Relaxed structures: InGaO3

The amount of Al in InGaO3 was varied, by putting it in place of one Ga atom in cells of 70, 40 and 20 atoms. In each cell the atoms and the lattice relaxed.

InGaO3 (P63/mmc), relaxed in AM05 (Quantum ESPRESSO):
{"group": "P6_3/mmc", "cell": {"a": 3.329, "c": 12.064}, "sites": [["Ga", "2c", "1/3", "2/3", 0.25], ["In", "2a", 0, 0, 0], ["O", "2b", 0, 0, 0.25], ["O", "4f", "1/3", "2/3", 0.0869]]}

InGaO3 (P63/mmc), relaxed in r2SCAN+D3(BJ)-ATM (our DFT code):
{"group": "P6_3/mmc", "cell": {"a": 3.315, "c": 12.022}, "sites": [["Ga", "2c", "1/3", "2/3", 0.25], ["In", "2a", 0, 0, 0], ["O", "2b", 0, 0, 0.25], ["O", "4f", "1/3", "2/3", 0.0875]]}

InGaO3 (P63/mmc), relaxed in B3LYP (our DFT code):
{"group": "P6_3/mmc", "cell": {"a": 3.344, "c": 12.178}, "sites": [["Ga", "2c", "1/3", "2/3", 0.25], ["In", "2a", 0, 0, 0], ["O", "2b", 0, 0, 0.25], ["O", "4f", "1/3", "2/3", 0.0873]]}

Al substituting for Ga in InGaO3 (P63/mmc), 7.14% Al, relaxed in HSE06 (our DFT code):
{"group": "P-6", "cell": {"a": 8.763, "c": 12.031}, "sites": [["Al", "1f", "2/3", "1/3", 0.5], ["Ga", "1a", 0, 0, 0], ["Ga", "3j", 0.1427, 0.4285, 0], ["Ga", "3j", 0.4288, 0.2858, 0], ["Ga", "3k", 0.0935, 0.6173, 0.5], ["Ga", "3k", 0.24, 0.0492, 0.5], ["In", "2h", "1/3", "2/3", 0.25], ["In", "6l", 0.0478, 0.8095, 0.2503], ["In", "6l", 0.477, 0.0964, 0.2512], ["O", "1c", "1/3", "2/3", 0], ["O", "1d", "1/3", "2/3", 0.5], ["O", "2g", 0, 0, 0.1632], ["O", "2i", "2/3", "1/3", 0.3411], ["O", "3j", 0.0473, 0.8093, 0], ["O", "3j", 0.4763, 0.0954, 0], ["O", "3k", 0.0487, 0.8099, 0.5], ["O", "3k", 0.4823, 0.1032, 0.5], ["O", "6l", 0.0949, 0.6181, 0.3375], ["O", "6l", 0.1425, 0.4283, 0.1631], ["O", "6l", 0.2385, 0.0478, 0.3376], ["O", "6l", 0.429, 0.2859, 0.1633]]}

Al substituting for Ga in InGaO3 (P63/mmc), 7.14% Al, relaxed in PBEsol (our DFT code):
{"group": "P-6", "cell": {"a": 8.787, "c": 12.041}, "sites": [["Al", "1a", 0, 0, 0], ["Ga", "1d", "1/3", "2/3", 0.5], ["Ga", "3j", 0.1424, 0.7157, 0], ["Ga", "3j", 0.4269, 0.1431, 0], ["Ga", "3k", 0.0476, 0.2379, 0.5], ["Ga", "3k", 0.476, 0.3809, 0.5], ["In", "2i", "2/3", "1/3", 0.25], ["In", "6l", 0.095, 0.4761, 0.2496], ["In", "6l", 0.2369, 0.1896, 0.249], ["O", "1e", "2/3", "1/3", 0], ["O", "1f", "2/3", "1/3", 0.5], ["O", "2g", 0, 0, 0.1589], ["O", "2h", "1/3", "2/3", 0.3369], ["O", "3j", 0.0946, 0.4765, 0], ["O", "3j", 0.2302, 0.1844, 0], ["O", "3k", 0.0953, 0.476, 0.5], ["O", "3k", 0.2379, 0.1904, 0.5], ["O", "6l", 0.0475, 0.2378, 0.3369], ["O", "6l", 0.1426, 0.7144, 0.1623], ["O", "6l", 0.4282, 0.1434, 0.1624], ["O", "6l", 0.4758, 0.3808, 0.3371]]}

Al substituting for Ga in InGaO3 (P63/mmc), 7.14% Al, relaxed in r2SCAN (our DFT code):
{"group": "P-6", "cell": {"a": 8.773, "c": 12.033}, "sites": [["Al", "1e", "2/3", "1/3", 0], ["Ga", "1b", 0, 0, 0.5], ["Ga", "3j", 0.0935, 0.4764, 0], ["Ga", "3j", 0.24, 0.1909, 0], ["Ga", "3k", 0.1427, 0.7142, 0.5], ["Ga", "3k", 0.4288, 0.143, 0.5], ["In", "2h", "1/3", "2/3", 0.25], ["In", "6l", 0.0478, 0.2384, 0.2496], ["In", "6l", 0.477, 0.3806, 0.2489], ["O", "1c", "1/3", "2/3", 0], ["O", "1d", "1/3", "2/3", 0.5], ["O", "2g", 0, 0, 0.3371], ["O", "2i", "2/3", "1/3", 0.1588], ["O", "3j", 0.0486, 0.2387, 0], ["O", "3j", 0.4823, 0.3791, 0], ["O", "3k", 0.0474, 0.238, 0.5], ["O", "3k", 0.4763, 0.3809, 0.5], ["O", "6l", 0.0949, 0.4768, 0.1622], ["O", "6l", 0.1425, 0.7141, 0.3372], ["O", "6l", 0.2385, 0.1908, 0.1621], ["O", "6l", 0.4289, 0.1431, 0.3371]]}

Al substituting for Ga in InGaO3 (P63/mmc), 7.14% Al, relaxed in r2SCAN+D3(BJ)-ATM (our DFT code):
{"group": "P-6", "cell": {"a": 8.758, "c": 12.01}, "sites": [["Al", "1e", "2/3", "1/3", 0], ["Ga", "1b", 0, 0, 0.5], ["Ga", "3j", 0.0935, 0.4764, 0], ["Ga", "3j", 0.24, 0.1909, 0], ["Ga", "3k", 0.1427, 0.7142, 0.5], ["Ga", "3k", 0.4288, 0.143, 0.5], ["In", "2h", "1/3", "2/3", 0.25], ["In", "6l", 0.0478, 0.2384, 0.2496], ["In", "6l", 0.477, 0.3806, 0.2489], ["O", "1c", "1/3", "2/3", 0], ["O", "1d", "1/3", "2/3", 0.5], ["O", "2g", 0, 0, 0.3372], ["O", "2i", "2/3", "1/3", 0.1587], ["O", "3j", 0.0486, 0.2387, 0], ["O", "3j", 0.4823, 0.3791, 0], ["O", "3k", 0.0474, 0.238, 0.5], ["O", "3k", 0.4763, 0.3809, 0.5], ["O", "6l", 0.0949, 0.4768, 0.1621], ["O", "6l", 0.1424, 0.7141, 0.3373], ["O", "6l", 0.2385, 0.1908, 0.1621], ["O", "6l", 0.4289, 0.1431, 0.3371]]}

Al substituting for Ga in InGaO3 (P63/mmc), 7.14% Al, relaxed in B3LYP (our DFT code):
{"group": "P-6", "cell": {"a": 8.834, "c": 12.161}, "sites": [["Al", "1f", "2/3", "1/3", 0.5], ["Ga", "1a", 0, 0, 0], ["Ga", "3j", 0.1427, 0.4285, 0], ["Ga", "3j", 0.4288, 0.2858, 0], ["Ga", "3k", 0.0934, 0.6172, 0.5], ["Ga", "3k", 0.2401, 0.0493, 0.5], ["In", "2h", "1/3", "2/3", 0.25], ["In", "6l", 0.0478, 0.8095, 0.2504], ["In", "6l", 0.477, 0.0964, 0.2512], ["O", "1c", "1/3", "2/3", 0], ["O", "1d", "1/3", "2/3", 0.5], ["O", "2g", 0, 0, 0.1631], ["O", "2i", "2/3", "1/3", 0.3413], ["O", "3j", 0.0473, 0.8093, 0], ["O", "3j", 0.4763, 0.0954, 0], ["O", "3k", 0.0487, 0.8099, 0.5], ["O", "3k", 0.4828, 0.1038, 0.5], ["O", "6l", 0.0948, 0.6181, 0.3377], ["O", "6l", 0.1425, 0.4283, 0.163], ["O", "6l", 0.2385, 0.0478, 0.3378], ["O", "6l", 0.429, 0.2859, 0.1632]]}

Al substituting for Ga in InGaO3 (P63/mmc), 12.5% Al, relaxed in HSE06 (our DFT code):
{"group": "P-6m2", "cell": {"a": 6.617, "c": 12.02}, "sites": [["Al", "1a", 0, 0, 0], ["Ga", "1f", "2/3", "1/3", 0.5], ["Ga", "3j", 0.5003, 0.0006, 0], ["Ga", "3k", 0.1665, 0.3331, 0.5], ["In", "2h", "1/3", "2/3", 0.2493], ["In", "6n", 0.3323, 0.1662, 0.2487], ["O", "1c", "1/3", "2/3", 0], ["O", "1d", "1/3", "2/3", 0.5], ["O", "2g", 0, 0, 0.1588], ["O", "2i", "2/3", "1/3", 0.3367], ["O", "3j", 0.3241, 0.162, 0], ["O", "3k", 0.333, 0.1665, 0.5], ["O", "6n", 0.1666, 0.3331, 0.3365], ["O", "6n", 0.5005, 0.0009, 0.1621]]}

Al substituting for Ga in InGaO3 (P63/mmc), 12.5% Al, relaxed in PBEsol (our DFT code):
{"group": "P-6m2", "cell": {"a": 6.635, "c": 12.032}, "sites": [["Al", "1a", 0, 0, 0], ["Ga", "1f", "2/3", "1/3", 0.5], ["Ga", "3j", 0.5004, 0.0009, 0], ["Ga", "3k", 0.1666, 0.3332, 0.5], ["In", "2h", "1/3", "2/3", 0.2492], ["In", "6n", 0.3323, 0.1661, 0.2489], ["O", "1c", "1/3", "2/3", 0], ["O", "1d", "1/3", "2/3", 0.5], ["O", "2g", 0, 0, 0.1588], ["O", "2i", "2/3", "1/3", 0.3369], ["O", "3j", 0.324, 0.162, 0], ["O", "3k", 0.3329, 0.1665, 0.5], ["O", "6n", 0.1666, 0.3333, 0.3367], ["O", "6n", 0.5005, 0.0011, 0.162]]}

Al substituting for Ga in InGaO3 (P63/mmc), 12.5% Al, relaxed in r2SCAN (our DFT code):
{"group": "P-6m2", "cell": {"a": 6.624, "c": 12.023}, "sites": [["Al", "1a", 0, 0, 0], ["Ga", "1f", "2/3", "1/3", 0.5], ["Ga", "3j", 0.5004, 0.0008, 0], ["Ga", "3k", 0.1666, 0.3332, 0.5], ["In", "2h", "1/3", "2/3", 0.2493], ["In", "6n", 0.3323, 0.1661, 0.2488], ["O", "1c", "1/3", "2/3", 0], ["O", "1d", "1/3", "2/3", 0.5], ["O", "2g", 0, 0, 0.1586], ["O", "2i", "2/3", "1/3", 0.3371], ["O", "3j", 0.3239, 0.162, 0], ["O", "3k", 0.333, 0.1665, 0.5], ["O", "6n", 0.1666, 0.3332, 0.3369], ["O", "6n", 0.5005, 0.001, 0.1618]]}

Al substituting for Ga in InGaO3 (P63/mmc), 12.5% Al, relaxed in r2SCAN+D3(BJ)-ATM (our DFT code):
{"group": "P-6m2", "cell": {"a": 6.613, "c": 12.001}, "sites": [["Al", "1a", 0, 0, 0], ["Ga", "1f", "2/3", "1/3", 0.5], ["Ga", "3j", 0.5004, 0.0008, 0], ["Ga", "3k", 0.1666, 0.3332, 0.5], ["In", "2h", "1/3", "2/3", 0.2492], ["In", "6n", 0.3323, 0.1661, 0.2489], ["O", "1c", "1/3", "2/3", 0], ["O", "1d", "1/3", "2/3", 0.5], ["O", "2g", 0, 0, 0.1586], ["O", "2i", "2/3", "1/3", 0.3371], ["O", "3j", 0.3239, 0.162, 0], ["O", "3k", 0.333, 0.1665, 0.5], ["O", "6n", 0.1666, 0.3332, 0.3369], ["O", "6n", 0.5005, 0.001, 0.1617]]}

Al substituting for Ga in InGaO3 (P63/mmc), 12.5% Al, relaxed in B3LYP (our DFT code):
{"group": "P-6m2", "cell": {"a": 6.67, "c": 12.149}, "sites": [["Al", "1a", 0, 0, 0], ["Ga", "1f", "2/3", "1/3", 0.5], ["Ga", "3j", 0.5003, 0.0005, 0], ["Ga", "3k", 0.1665, 0.3331, 0.5], ["In", "2h", "1/3", "2/3", 0.2493], ["In", "6n", 0.3323, 0.1661, 0.2487], ["O", "1c", "1/3", "2/3", 0], ["O", "1d", "1/3", "2/3", 0.5], ["O", "2g", 0, 0, 0.1585], ["O", "2i", "2/3", "1/3", 0.3369], ["O", "3j", 0.3232, 0.1616, 0], ["O", "3k", 0.3329, 0.1664, 0.5], ["O", "6n", 0.1666, 0.3331, 0.3366], ["O", "6n", 0.5005, 0.001, 0.1619]]}

Al substituting for Ga in InGaO3 (P63/mmc), 25% Al, relaxed in HSE06 (our DFT code):
20
Lattice="3.3008 0 0 -1.6504 2.8586 0 0 0 23.9868" pbc="T T T"
In 0 0 0.078
O 0 1.906 1.134
O 0 0 2.998
Al 0 1.906 2.998
O 0 1.906 4.863
In 0 0 5.918
O 1.65 0.953 6.975
O 0 0 8.942
Ga 1.65 0.953 8.942
O 1.65 0.953 10.909
In 0 0 11.967
O 0 1.906 13.025
O 0 0 14.992
Ga 0 1.906 14.992
O 0 1.906 16.958
In 0 0 18.017
O 1.65 0.953 19.075
O 0 0 21.042
Ga 1.65 0.953 21.041
O 1.65 0.953 23.008

Al substituting for Ga in InGaO3 (P63/mmc), 25% Al, relaxed in PBEsol (our DFT code):
20
Lattice="3.3092 0 0 -1.6546 2.8659 0 0 0 24.0256" pbc="T T T"
In 0 0 0.072
O 0 1.911 1.133
O 0 0 3.003
Al 0 1.911 3.003
O 0 1.911 4.873
In 0 0 5.935
O 1.655 0.955 6.994
O 0 0 8.96
Ga 1.655 0.955 8.961
O 1.655 0.955 10.927
In 0 0 11.988
O 0 1.911 13.049
O 0 0 15.016
Ga 0 1.911 15.016
O 0 1.911 16.982
In 0 0 18.044
O 1.655 0.955 19.105
O 0 0 21.072
Ga 1.655 0.955 21.071
O 1.655 0.955 23.038

Al substituting for Ga in InGaO3 (P63/mmc), 25% Al, relaxed in r2SCAN (our DFT code):
20
Lattice="3.3043 0 0 -1.6521 2.8616 0 0 0 24.0033" pbc="T T T"
In 0 0 0.074
O 0 1.908 1.136
O 0 0 3
Al 0 1.908 3
O 0 1.908 4.865
In 0 0 5.927
O 1.652 0.954 6.988
O 0 0 8.951
Ga 1.652 0.954 8.951
O 1.652 0.954 10.914
In 0 0 11.977
O 0 1.908 13.039
O 0 0 15.002
Ga 0 1.908 15.002
O 0 1.908 16.965
In 0 0 18.028
O 1.652 0.954 19.09
O 0 0 21.053
Ga 1.652 0.954 21.053
O 1.652 0.954 23.016

Al substituting for Ga in InGaO3 (P63/mmc), 25% Al, relaxed in AM05 (Quantum ESPRESSO):
20
Lattice="3.3113 0 0 -1.6556 2.8676 0 0 0 24.0518" pbc="T T T"
In 0 0 0.071
O 0 1.912 1.13
O 0 0 3.006
Al 0 1.912 3.006
O 0 1.912 4.883
In 0 0 5.942
O 1.656 0.956 6.998
O 0 0 8.97
Ga 1.656 0.956 8.971
O 1.656 0.956 10.943
In 0 0 12.001
O 0 1.912 13.06
O 0 0 15.032
Ga 0 1.912 15.032
O 0 1.912 17.005
In 0 0 18.063
O 1.656 0.956 19.122
O 0 0 21.095
Ga 1.656 0.956 21.094
O 1.656 0.956 23.067

Al substituting for Ga in InGaO3 (P63/mmc), 25% Al, relaxed in r2SCAN+D3(BJ)-ATM (our DFT code):
20
Lattice="3.2987 0 0 -1.6494 2.8568 0 0 0 23.9579" pbc="T T T"
In 0 0 0.074
O 0 1.905 1.134
O 0 0 2.995
Al 0 1.905 2.995
O 0 1.905 4.856
In 0 0 5.916
O 1.649 0.952 6.975
O 0 0 8.934
Ga 1.649 0.952 8.934
O 1.649 0.952 10.893
In 0 0 11.954
O 0 1.905 13.015
O 0 0 14.974
Ga 0 1.905 14.974
O 0 1.905 16.933
In 0 0 17.994
O 1.649 0.952 19.054
O 0 0 21.013
Ga 1.649 0.952 21.013
O 1.649 0.952 22.972

Al substituting for Ga in InGaO3 (P63/mmc), 25% Al, relaxed in B3LYP (our DFT code):
20
Lattice="3.327 0 0 -1.6635 2.8813 0 0 0 24.2404" pbc="T T T"
In 0 0 0.084
O 0 1.921 1.154
O 0 0 3.03
Al 0 1.921 3.03
O 0 1.921 4.906
In 0 0 5.976
O 1.664 0.96 7.046
O 0 0 9.032
Ga 1.664 0.96 9.033
O 1.664 0.96 11.02
In 0 0 12.092
O 0 1.921 13.163
O 0 0 15.15
Ga 0 1.921 15.15
O 0 1.921 17.137
In 0 0 18.209
O 1.664 0.96 19.281
O 0 0 21.269
Ga 1.664 0.96 21.267
O 1.664 0.96 23.255
